Computed properties of Ag6ZnSn (Pmm2)

The starting structure is that of Ag3Sn (Pmmn), with half of the Sn replaced by Zn in one ordered arrangement.

How was it computed?
PBEsol: plane-wave DFT (VASP), gave the structure
PET-OMAD-S: machine-learned potential, relaxed for itself

Computing times, on virtual CPUs of a shared server
Method | k-points | One run
PBEsol (VASP) | 8×6×7 | 3.5 min on 1 CPU
PET-OMAD-S | n/a | under 1 s on 1 CPU
One run is the wall time to compute the 8-atom cell from scratch, at fixed geometry with those k-points, plus any analysis of its bands, orbitals and charges, which differs between methods.

The density of states is a broadened average over interpolated bands, and can be 20% or more from the value at the Fermi level itself. The k-mesh alone can make changes of about 3% in the density of states, so its trend here is hardly resolved.

Where are the atoms?
The crystal is orthorhombic (Pmm2). Its primitive cell in extended XYZ format, in Å:
8
Lattice="0 0 4.6739 5.8272 0 0 0 5.0117 0" pbc="T T T"
Zn 2.914 3.353 2.337
Ag 0 3.364 2.337
Ag 2.914 1.712 0
Ag 1.507 4.166 0
Ag 1.501 0.817 2.337
Ag 4.32 4.166 0
Ag 4.326 0.817 2.337
Sn 0 1.65 0

What does the calculation predict?
Formation energy (eV/atom): PBEsol gives −0.029, PET-OMAD-S gives −0.033
Volume per atom (Å³): PBEsol gives 17.06, PET-OMAD-S gives 17.02
Bulk modulus (GPa): PET-OMAD-S gives 98
Density of states at E_F (states/eV per atom): PBEsol gives 0.33

It has no band gap in PBEsol.

What is known of its stability?
At 0 K, PET-OMAD-S finds no imaginary vibration in a supercell of 64 atoms.